Relaxed structures: HfZrWC

A uniaxial stress strained HfZrWC along [0001]. Positive strain is tensile. Indices refer to the conventional cell of the ordered crystal (P-6m2). The atoms and the rest of the lattice relaxed, so that the only stress is the imposed one.

HfZrWC (P-6m2), unstable to distortion according to a learned potential, relaxed in PBE (GPAW):
{"group": "P-6m2", "cell": {"a": 3.133, "c": 15.542}, "sites": [["C", "2g", 0, 0, 0.2367], ["Hf", "2i", "2/3", "1/3", 0.3239], ["W", "2h", "1/3", "2/3", 0.1625], ["Zr", "1d", "1/3", "2/3", 0.5], ["Zr", "1e", "2/3", "1/3", 0]]}

HfZrWC (P-6m2), unstable to distortion according to a learned potential, relaxed in RPBE (SIESTA):
{"group": "P-6m2", "cell": {"a": 3.154, "c": 15.622}, "sites": [["C", "2g", 0, 0, 0.2366], ["Hf", "2i", "2/3", "1/3", 0.3234], ["W", "2h", "1/3", "2/3", 0.1623], ["Zr", "1d", "1/3", "2/3", 0.5], ["Zr", "1e", "2/3", "1/3", 0]]}

HfZrWC (P-6m2), -1% uniaxial strain along [0001], relaxed in r2SCAN (VASP):
{"group": "P-6m2", "cell": {"a": 3.134, "c": 15.313}, "sites": [["C", "2g", 0, 0, 0.2376], ["Hf", "2i", "2/3", "1/3", 0.3247], ["W", "2h", "1/3", "2/3", 0.1622], ["Zr", "1d", "1/3", "2/3", 0.5], ["Zr", "1e", "2/3", "1/3", 0]]}

HfZrWC (P-6m2), -1% uniaxial strain along [0001], relaxed in PBEsol (Quantum ESPRESSO):
{"group": "P-6m2", "cell": {"a": 3.106, "c": 15.258}, "sites": [["C", "2g", 0, 0, 0.2379], ["Hf", "2i", "2/3", "1/3", 0.325], ["W", "2h", "1/3", "2/3", 0.1627], ["Zr", "1d", "1/3", "2/3", 0.5], ["Zr", "1e", "2/3", "1/3", 0]]}

HfZrWC (P-6m2), -1% uniaxial strain along [0001], relaxed in RPBE (SIESTA):
{"group": "P-6m2", "cell": {"a": 3.161, "c": 15.468}, "sites": [["C", "2g", 0, 0, 0.2369], ["Hf", "2i", "2/3", "1/3", 0.3242], ["W", "2h", "1/3", "2/3", 0.1623], ["Zr", "1d", "1/3", "2/3", 0.5], ["Zr", "1e", "2/3", "1/3", 0]]}

HfZrWC (P-6m2), -2% uniaxial strain along [0001], relaxed in r2SCAN (VASP):
{"group": "P-6m2", "cell": {"a": 3.142, "c": 15.158}, "sites": [["C", "2g", 0, 0, 0.2379], ["Hf", "2i", "2/3", "1/3", 0.3254], ["W", "2h", "1/3", "2/3", 0.1623], ["Zr", "1d", "1/3", "2/3", 0.5], ["Zr", "1e", "2/3", "1/3", 0]]}

HfZrWC (P-6m2), -2% uniaxial strain along [0001], relaxed in PBEsol (Quantum ESPRESSO):
{"group": "P-6m2", "cell": {"a": 3.114, "c": 15.103}, "sites": [["C", "2g", 0, 0, 0.2381], ["Hf", "2i", "2/3", "1/3", 0.3258], ["W", "2h", "1/3", "2/3", 0.1628], ["Zr", "1d", "1/3", "2/3", 0.5], ["Zr", "1e", "2/3", "1/3", 0]]}

HfZrWC (P-6m2), -2% uniaxial strain along [0001], relaxed in RPBE (SIESTA):
{"group": "P-6m2", "cell": {"a": 3.169, "c": 15.312}, "sites": [["C", "2g", 0, 0, 0.2372], ["Hf", "2i", "2/3", "1/3", 0.3249], ["W", "2h", "1/3", "2/3", 0.1624], ["Zr", "1d", "1/3", "2/3", 0.5], ["Zr", "1e", "2/3", "1/3", 0]]}

HfZrWC (P-6m2), -3% uniaxial strain along [0001], relaxed in r2SCAN (VASP):
{"group": "P-6m2", "cell": {"a": 3.151, "c": 15.003}, "sites": [["C", "2g", 0, 0, 0.2381], ["Hf", "2i", "2/3", "1/3", 0.3261], ["W", "2h", "1/3", "2/3", 0.1625], ["Zr", "1d", "1/3", "2/3", 0.5], ["Zr", "1e", "2/3", "1/3", 0]]}

HfZrWC (P-6m2), -3% uniaxial strain along [0001], relaxed in PBEsol (Quantum ESPRESSO):
{"group": "P-6m2", "cell": {"a": 3.122, "c": 14.949}, "sites": [["C", "2g", 0, 0, 0.2383], ["Hf", "2i", "2/3", "1/3", 0.3265], ["W", "2h", "1/3", "2/3", 0.1628], ["Zr", "1d", "1/3", "2/3", 0.5], ["Zr", "1e", "2/3", "1/3", 0]]}

HfZrWC (P-6m2), -3% uniaxial strain along [0001], relaxed in PBE (GPAW):
{"group": "P-6m2", "cell": {"a": 3.157, "c": 15.077}, "sites": [["C", "2g", 0, 0, 0.2376], ["Hf", "2i", "2/3", "1/3", 0.3262], ["W", "2h", "1/3", "2/3", 0.1627], ["Zr", "1d", "1/3", "2/3", 0.5], ["Zr", "1e", "2/3", "1/3", 0]]}

HfZrWC (P-6m2), -3% uniaxial strain along [0001], relaxed in RPBE (SIESTA):
{"group": "P-6m2", "cell": {"a": 3.178, "c": 15.155}, "sites": [["C", "2g", 0, 0, 0.2374], ["Hf", "2i", "2/3", "1/3", 0.3256], ["W", "2h", "1/3", "2/3", 0.1625], ["Zr", "1d", "1/3", "2/3", 0.5], ["Zr", "1e", "2/3", "1/3", 0]]}

HfZrWC (P-6m2), -3% uniaxial strain along [0001], other dimensions held, relaxed in r2SCAN (VASP):
{"group": "P-6m2", "cell": {"a": 3.126, "c": 15.003}, "sites": [["C", "2g", 0, 0, 0.2385], ["Hf", "2i", "2/3", "1/3", 0.3268], ["W", "2h", "1/3", "2/3", 0.1623], ["Zr", "1d", "1/3", "2/3", 0.5], ["Zr", "1e", "2/3", "1/3", 0]]}

HfZrWC (P-6m2), -3% uniaxial strain along [0001], other dimensions held, relaxed in PBEsol (Quantum ESPRESSO):
{"group": "P-6m2", "cell": {"a": 3.098, "c": 14.949}, "sites": [["C", "2g", 0, 0, 0.2388], ["Hf", "2i", "2/3", "1/3", 0.3273], ["W", "2h", "1/3", "2/3", 0.1628], ["Zr", "1d", "1/3", "2/3", 0.5], ["Zr", "1e", "2/3", "1/3", 0]]}

HfZrWC (P-6m2), -3% uniaxial strain along [0001], other dimensions held, relaxed in RPBE (SIESTA):
{"group": "P-6m2", "cell": {"a": 3.154, "c": 15.155}, "sites": [["C", "2g", 0, 0, 0.2378], ["Hf", "2i", "2/3", "1/3", 0.3263], ["W", "2h", "1/3", "2/3", 0.1624], ["Zr", "1d", "1/3", "2/3", 0.5], ["Zr", "1e", "2/3", "1/3", 0]]}
